Tetragonal Mg2ScGe from first principles

The starting structure is a calculated one from the Alexandria database (agm001246424).

PBEsol: plane-wave DFT (our DFT code), gave the structure
HSE06: hybrid DFT (our DFT code), relaxed for itself

Computing times, on virtual CPUs of a shared AMD EPYC server
Method | k-points | One run
PBEsol (our DFT code) | 9×9×8 | 14 s on 1 CPU
r2SCAN (our DFT code) | 9×9×8 | 29 s on 1 CPU
MS0 (VASP) | 9×9×8 | not given
HSE06 (our DFT code) | 7×7×7 | 32 s on 2 CPUs
One run is the wall time to compute the 4-atom cell from scratch, at fixed geometry with those k-points, plus any analysis of its bands, orbitals and charges, which differs between methods.

The plasma energy is the unscreened one, from the bands' slopes on the Fermi surface, which was sampled on a fine grid of its own, and not on the k-mesh. It is not the plasmon's energy, which is shifted by transitions between bands. Among metals that have been measured, Drude fits to optical data mostly come within 10% of such values for simple and noble metals. They are up to about 40% lower for transition metals and their compounds, and lower still for strongly correlated ones. The mean over directions is a root mean square. The product ρλ of resistivity and mean free path follows from the Fermi surface alone, which was sampled on a fine grid of its own, and not on the k-mesh. It assumes one mean free path λ for all electrons, and gives neither ρ nor λ by itself. The smaller it is, the less resistivity a thin film's or wire's surfaces add. As a guide to real films it is rough: among metals that have been measured, fits to resistivity against thickness match it for some, and are larger for most, at times tenfold. The mean over directions is a harmonic one. HSE06 tends to make a metal's bands too wide and its moments too large, so a GGA is often nearer to measurement.

The crystal is tetragonal (P4/mmm). Its primitive cell in JSON:
{"lattice_angstrom": [[4.1398, 0.0, 0.0], [0.0, 4.1398, 0.0], [0.0, 0.0, 4.4446]], "species": ["Mg", "Mg", "Sc", "Ge"], "fractional": [[0.0, 0.5, 0.5], [0.5, 0.0, 0.5], [0.0, 0.0, 0.0], [0.5, 0.5, 0.0]]}

At 0 K, PBEsol finds an imaginary vibration in a supercell of 864 atoms, which may only come from too few k-points, though PBEsol in the program VASP finds no imaginary vibration at the zone centre.

Property | Method and value
Formation energy (eV/atom) | PBEsol gives −0.392, HSE06 gives −0.383
Volume per atom (Å³) | PBEsol gives 19.04, HSE06 gives 19.42
Drude plasma energy (mean over directions), in eV | PBEsol gives 4.75
Resistivity times mean free path, ρλ (mean over directions), in 10⁻¹⁶ Ω m² | PBEsol gives 14.8

It has no band gap in PBEsol, and the states at the Fermi level are mainly Sc d. It has none in HSE06 either.